Computed properties of Al7GaN4P4 (Pm)

This crystal was derived from In7GaN4P4 (Pm; itself made from InN by substitution) by replacing In by Al.

The geometry is from PBEsol (VASP, 520 eV cutoff) under symmetry constraints. Values from the machine-learned potential PET-OMat-S follow a separate relaxation.

Computing times, on virtual CPUs of a shared server
Method | k-points | One run
PBEsol (VASP) | 5×8×2 | 3.1 min on 2 CPUs
PET-OMat-S | n/a | under 1 s on 1 CPU
One run is the wall time to compute the 16-atom cell from scratch, at fixed geometry with those k-points, plus any analysis of its bands, orbitals and charges, which differs between methods.

The formation energy's elemental references include orthorhombic P.

Monoclinic, Pm (No. 6), with a = 6.007 Å, b = 3.468 Å, c = 11.465 Å, β = 90.6°
N 1b (0.160, 1/2, 0.4544), 1a (0.325, 0, 0.6713), 1b (0.846, 1/2, 0.1982), 1b (0.834, 1/2, 0.6853)
P 1a (0.325, 0, 0.2046), 1b (0.163, 1/2, 0.9188), 1a (0.664, 0, 0.4371), 1a (0.681, 0, 0.9363)
Ga 1b (0.851, 1/2, 0.5157)
Al 1b (0.128, 1/2, 0.2844), 1a (0.332, 0, 0.0033), 1b (0.166, 1/2, 0.7182), 1a (0.295, 0, 0.5042), 1a (0.709, 0, 0.2355), 1b (0.852, 1/2, 0.0300), 1a (0.668, 0, 0.7226)

Ga has 2 N at 1.95 to 1.99 and 2 P at 2.25 Å.

At 0 K, PET-OMat-S finds no imaginary vibration in a supercell of 32 atoms.

Method | Formation energy (eV/atom) | Volume per atom (Å³) | Bulk modulus (GPa)
PBEsol | −0.696 | 14.93 | n/a
PET-OMat-S | −0.684 | 15.24 | 110

It has no band gap in PBEsol.